Relaxed structures: Ga3Al3AsP5

In Ga3Al3AsP5, one Al atom in 9 (site 1 of 3) was replaced by Be or Pb. All runs used one cell of 36 atoms, in which the atoms and the lattice relaxed.

Ga3Al3AsP5 (P1), relaxed in revTPSS (VASP):
36
Lattice="3.8932 7.7885 -0.0005 7.7871 0 -5.4988 -7.7862 3.8945 -5.4976" pbc="T T T"
P 0.001 5.841 -9.62
P 3.9 9.744 -9.631
Al -1.945 5.89 -8.273
Al 1.951 9.682 -8.277
Al 5.841 9.784 -8.274
Al 1.939 5.849 -8.241
As -1.942 3.893 -6.877
P 1.958 3.909 -6.878
P 5.828 3.883 -6.869
P -1.935 7.803 -6.878
P 1.934 7.777 -6.869
As 5.845 7.787 -6.878
Ga -3.936 3.892 -5.475
Ga 0.054 3.888 -5.467
Ga 3.887 3.901 -5.505
Ga 7.744 3.892 -5.476
Ga -3.839 7.783 -5.467
Ga -0.007 7.795 -5.505
Ga 3.851 7.786 -5.475
Ga 7.841 7.783 -5.468
P -0.009 1.938 -4.109
P 3.9 1.955 -4.133
P -3.902 5.833 -4.109
P 0.007 5.85 -4.133
P 3.894 5.841 -4.122
P 7.778 5.832 -4.11
P 0 9.735 -4.122
Al 1.95 1.893 -2.779
Al -1.943 5.787 -2.778
Al 1.948 5.89 -2.776
Al -1.954 1.955 -2.742
Al 5.832 5.849 -2.743
As 1.951 3.892 -1.38
P 1.958 7.803 -1.38
P 5.827 7.777 -1.371
Ga -0.007 0.007 -0.006

Be substituting for Al (site 1 of 3) in Ga3Al3AsP5 (P1), 1 in 9, relaxed in PBE (VASP):
36
Lattice="3.9121 7.8171 0.0005 7.7885 0.0174 -5.5094 -7.7788 3.8855 -5.5079" pbc="T T T"
P 0.022 5.846 -9.652
P 3.911 9.777 -9.651
Al -1.927 5.95 -8.28
Al 1.962 5.878 -8.265
Al 1.934 9.708 -8.307
Al 5.86 9.829 -8.283
P -1.916 7.944 -6.994
As -1.936 3.912 -6.907
P 1.982 3.935 -6.885
P 5.838 3.905 -6.878
P 1.964 7.803 -6.877
As 5.862 7.813 -6.891
Ga -0.03 7.826 -5.556
Ga -3.975 3.884 -5.523
Ga 0.062 3.9 -5.473
Ga 3.906 3.961 -5.466
Ga -3.78 7.809 -5.521
Ga 7.744 3.963 -5.438
Ga 3.874 7.769 -5.436
Ga 7.851 7.777 -5.426
P -3.883 5.841 -4.15
P 0.033 5.878 -4.15
P -0.006 1.938 -4.11
P 3.902 1.969 -4.133
P 0.017 9.76 -4.136
P 4.033 5.862 -4.031
P 7.672 5.866 -4.017
Al 1.954 1.852 -2.755
Al -1.926 5.786 -2.793
Al 2.005 5.906 -2.799
Al -1.96 1.945 -2.735
Be 5.847 5.874 -2.738
P 5.846 7.678 -1.473
As 1.948 3.9 -1.384
P 1.964 7.811 -1.372
Ga 3.945 7.81 -0.044

Pb substituting for Al (site 1 of 3) in Ga3Al3AsP5 (P1), 1 in 9, spin-polarized, relaxed in PBE (VASP):
36
Lattice="3.9545 7.9011 -0.003 7.9081 0.0025 -5.5908 -7.9085 3.9524 -5.5932" pbc="T T T"
P 4 9.891 -9.803
P -0.03 5.959 -9.745
Al -1.993 5.928 -8.392
Al 1.938 5.916 -8.357
Al 2.035 9.808 -8.445
Al 5.949 9.915 -8.437
As -1.985 3.905 -6.995
P 1.953 3.935 -7.023
P 5.918 3.941 -6.986
P 1.925 7.897 -7.021
As 5.94 7.913 -6.996
P -5.937 4.178 -6.829
P -1.975 7.692 -6.819
Ga 3.909 3.928 -5.652
Ga 7.877 0.05 -5.554
Ga 0.047 3.94 -5.561
Ga 7.896 3.92 -5.617
Ga 3.869 7.935 -5.626
Ga 8.011 7.942 -5.628
Ga -3.972 3.98 -5.509
Ga -3.933 7.859 -5.497
Ga 0.017 7.874 -5.546
P 3.716 5.932 -4.365
P 8.137 5.929 -4.366
P 0.005 1.966 -4.186
P 3.973 1.984 -4.21
P -0.024 5.906 -4.164
P 0.021 9.875 -4.185
P -3.983 5.913 -4.094
Al 1.999 1.964 -2.85
Al -1.958 2.008 -2.809
Al -1.987 5.876 -2.796
Pb 5.926 5.933 -2.8
Al 1.93 5.993 -2.82
P 2.031 7.954 -1.45
As 2.019 3.964 -1.432

Pb substituting for Al (site 1 of 3) in Ga3Al3AsP5 (P1), 1 in 9, spin-polarized, relaxed in revTPSS (VASP):
36
Lattice="3.9262 7.8422 -0.0038 7.8512 0.0033 -5.5493 -7.8511 3.9231 -5.5516" pbc="T T T"
P -0.032 5.916 -9.678
P 3.971 9.819 -9.735
Al 2.02 9.74 -8.38
Al 5.908 9.838 -8.377
Al 5.874 5.841 -8.321
Al -1.98 5.882 -8.327
Al 1.918 5.87 -8.293
P 1.937 3.902 -6.966
P 1.905 7.84 -6.966
As -1.967 3.876 -6.935
P 5.88 3.914 -6.927
As 5.896 7.857 -6.939
P -5.893 4.151 -6.769
P -1.961 7.625 -6.75
Ga 3.884 3.899 -5.615
Ga 7.851 3.888 -5.581
Ga 3.842 7.879 -5.594
Ga 7.948 7.889 -5.594
Ga 7.818 0.047 -5.513
Ga 0.048 3.911 -5.518
Ga -3.936 3.955 -5.47
Ga -3.911 7.802 -5.455
Ga 0.02 7.815 -5.494
P 8.09 5.888 -4.352
P 3.676 5.889 -4.348
P 0.007 1.95 -4.162
P 3.946 1.971 -4.185
P 0.024 9.806 -4.159
P -3.959 5.871 -4.064
P -0.027 5.859 -4.132
Al 1.986 1.949 -2.832
Al -1.941 1.998 -2.79
Al 1.915 5.947 -2.793
Pb 5.884 5.883 -2.786
As 2.011 3.932 -1.42
P 2.016 7.898 -1.438
